Relaxed structures: LaOCl

Biaxial strain was applied to LaOCl in the (001) plane. Positive strain is tensile. The atoms and the rest of the lattice relaxed, so that the only stress is the imposed one.

LaOCl (P4/nmm), relaxed in AM05 (SIESTA):
{"group": "P4/nmm", "origin": 2, "cell": {"a": 4.092, "c": 6.858}, "sites": [["Cl", "2c", 0.25, 0.25, 0.3686], ["La", "2c", 0.25, 0.25, 0.8236], ["O", "2a", 0.25, 0.75, 0]]}

LaOCl (P4/nmm), -3% biaxial strain in the (001) plane, relaxed in PBE (VASP):
{"group": "P4/nmm", "origin": 2, "cell": {"a": 4.006, "c": 7.305}, "sites": [["Cl", "2c", 0.25, 0.25, 0.3652], ["La", "2c", 0.25, 0.25, 0.8268], ["O", "2a", 0.25, 0.75, 0]]}

LaOCl (P4/nmm), -3% biaxial strain in the (001) plane, relaxed in PBEsol (Quantum ESPRESSO):
{"group": "P4/nmm", "origin": 2, "cell": {"a": 3.953, "c": 7.099}, "sites": [["Cl", "2c", 0.25, 0.25, 0.3691], ["La", "2c", 0.25, 0.25, 0.8221], ["O", "2a", 0.25, 0.75, 0]]}

LaOCl (P4/nmm), -3% biaxial strain in the (001) plane, relaxed in AM05 (SIESTA):
{"group": "P4/nmm", "origin": 2, "cell": {"a": 3.969, "c": 7.113}, "sites": [["Cl", "2c", 0.25, 0.25, 0.3689], ["La", "2c", 0.25, 0.25, 0.8224], ["O", "2a", 0.25, 0.75, 0]]}

LaOCl (P4/nmm), -1.5% biaxial strain in the (001) plane, relaxed in PBE (VASP):
{"group": "P4/nmm", "origin": 2, "cell": {"a": 4.067, "c": 7.128}, "sites": [["Cl", "2c", 0.25, 0.25, 0.3677], ["La", "2c", 0.25, 0.25, 0.8261], ["O", "2a", 0.25, 0.75, 0]]}

LaOCl (P4/nmm), -1.5% biaxial strain in the (001) plane, relaxed in PBEsol (Quantum ESPRESSO):
{"group": "P4/nmm", "origin": 2, "cell": {"a": 4.015, "c": 6.963}, "sites": [["Cl", "2c", 0.25, 0.25, 0.3695], ["La", "2c", 0.25, 0.25, 0.8225], ["O", "2a", 0.25, 0.75, 0]]}

LaOCl (P4/nmm), -1.5% biaxial strain in the (001) plane, relaxed in AM05 (SIESTA):
{"group": "P4/nmm", "origin": 2, "cell": {"a": 4.03, "c": 6.982}, "sites": [["Cl", "2c", 0.25, 0.25, 0.369], ["La", "2c", 0.25, 0.25, 0.8227], ["O", "2a", 0.25, 0.75, 0]]}

LaOCl (P4/nmm), +1.5% biaxial strain in the (001) plane, relaxed in PBE (VASP):
{"group": "P4/nmm", "origin": 2, "cell": {"a": 4.191, "c": 6.86}, "sites": [["Cl", "2c", 0.25, 0.25, 0.3701], ["La", "2c", 0.25, 0.25, 0.8275], ["O", "2a", 0.25, 0.75, 0]]}

LaOCl (P4/nmm), +1.5% biaxial strain in the (001) plane, relaxed in PBEsol (Quantum ESPRESSO):
{"group": "P4/nmm", "origin": 2, "cell": {"a": 4.137, "c": 6.73}, "sites": [["Cl", "2c", 0.25, 0.25, 0.3695], ["La", "2c", 0.25, 0.25, 0.8248], ["O", "2a", 0.25, 0.75, 0]]}

LaOCl (P4/nmm), +1.5% biaxial strain in the (001) plane, relaxed in AM05 (SIESTA):
{"group": "P4/nmm", "origin": 2, "cell": {"a": 4.153, "c": 6.749}, "sites": [["Cl", "2c", 0.25, 0.25, 0.368], ["La", "2c", 0.25, 0.25, 0.8249], ["O", "2a", 0.25, 0.75, 0]]}

LaOCl (P4/nmm), +3% biaxial strain in the (001) plane, relaxed in PBE (VASP):
{"group": "P4/nmm", "origin": 2, "cell": {"a": 4.253, "c": 6.744}, "sites": [["Cl", "2c", 0.25, 0.25, 0.3708], ["La", "2c", 0.25, 0.25, 0.8291], ["O", "2a", 0.25, 0.75, 0]]}

LaOCl (P4/nmm), +3% biaxial strain in the (001) plane, relaxed in PBEsol (Quantum ESPRESSO):
{"group": "P4/nmm", "origin": 2, "cell": {"a": 4.198, "c": 6.621}, "sites": [["Cl", "2c", 0.25, 0.25, 0.3695], ["La", "2c", 0.25, 0.25, 0.8266], ["O", "2a", 0.25, 0.75, 0]]}

LaOCl (P4/nmm), +3% biaxial strain in the (001) plane, relaxed in AM05 (SIESTA):
{"group": "P4/nmm", "origin": 2, "cell": {"a": 4.214, "c": 6.638}, "sites": [["Cl", "2c", 0.25, 0.25, 0.3674], ["La", "2c", 0.25, 0.25, 0.8266], ["O", "2a", 0.25, 0.75, 0]]}

LaOCl (P4/nmm), +3% biaxial strain in the (001) plane, other dimensions held, relaxed in PBE (VASP):
{"group": "P4/nmm", "origin": 2, "cell": {"a": 4.253, "c": 6.986}, "sites": [["Cl", "2c", 0.25, 0.25, 0.3678], ["La", "2c", 0.25, 0.25, 0.8323], ["O", "2a", 0.25, 0.75, 0]]}

LaOCl (P4/nmm), +3% biaxial strain in the (001) plane, other dimensions held, relaxed in PBEsol (Quantum ESPRESSO):
{"group": "P4/nmm", "origin": 2, "cell": {"a": 4.198, "c": 6.842}, "sites": [["Cl", "2c", 0.25, 0.25, 0.3685], ["La", "2c", 0.25, 0.25, 0.8292], ["O", "2a", 0.25, 0.75, 0]]}

LaOCl (P4/nmm), +3% biaxial strain in the (001) plane, other dimensions held, relaxed in AM05 (SIESTA):
{"group": "P4/nmm", "origin": 2, "cell": {"a": 4.214, "c": 6.859}, "sites": [["Cl", "2c", 0.25, 0.25, 0.3667], ["La", "2c", 0.25, 0.25, 0.8293], ["O", "2a", 0.25, 0.75, 0]]}
